Relaxed structures: NbWCo6

In NbWCo6, one Co atom in 18 (site 1 of 2) was replaced by Fe or Pd. All runs used one cell of 24 atoms, in which the atoms and the lattice relaxed.

Fe substituting for Co (site 1 of 2) in NbWCo6 (P-6m2), 1 in 18, relaxed in PBEsol:
24
Lattice="-2.5313 4.3844 4.0699 -2.5432 -4.3912 4.0699 5.0745 0.0068 4.0699" pbc="T T T"
Co -0.001 -1.387 2.035
Co -1.202 0.693 2.035
Fe 1.205 0.696 2.035
Co -2.54 -2.975 4.069
Nb -0.008 -2.929 4.079
Co -1.226 -0.707 4.069
Co 1.228 -0.706 4.071
Co 3.85 -0.701 4.07
Co -0.002 1.415 4.071
Co -1.307 3.675 4.069
W -2.53 -1.472 6.105
W 2.539 -1.457 6.105
Co 0.001 -1.388 6.104
Co -1.203 0.694 6.104
Co 1.201 0.696 6.102
W 0.004 2.936 6.104
Nb -0.01 -2.927 8.131
Co -1.228 -0.709 8.14
Co 1.225 -0.707 8.139
Co 0 1.414 8.14
Nb 2.535 1.463 8.14
Co -0.001 -1.389 10.176
Co -1.202 0.695 10.176
Co 1.204 0.692 10.177

Pd substituting for Co (site 1 of 2) in NbWCo6 (P-6m2), 1 in 18, spin-polarized, relaxed in PBEsol:
24
Lattice="-2.5602 4.4345 4.0959 -2.5304 -4.4172 4.0958 5.0906 -0.0172 4.0958" pbc="T T T"
Co -0.014 -1.436 2.039
Pd 1.225 0.707 2.048
Co -1.251 0.705 2.057
Co -1.231 -0.714 4.098
Co 1.244 -0.739 4.127
Co 3.857 -0.726 4.093
Co -0.017 1.44 4.127
Nb -2.546 1.486 4.096
W 2.542 -1.489 6.144
W -2.583 -1.411 6.138
Co 0.006 -1.389 6.149
Co -1.208 0.69 6.141
W 0.017 2.886 6.149
Co 1.212 0.69 6.151
Nb -2.511 1.503 8.133
Co 2.542 -2.987 8.16
Co -3.852 -0.718 8.161
Co -1.237 -0.714 8.192
Co 1.231 -0.709 8.191
Co 0.001 1.421 8.193
Nb 0.046 -2.926 8.25
Co -0.007 -1.391 10.242
Co -1.2 0.7 10.235
Co 1.203 0.704 10.232
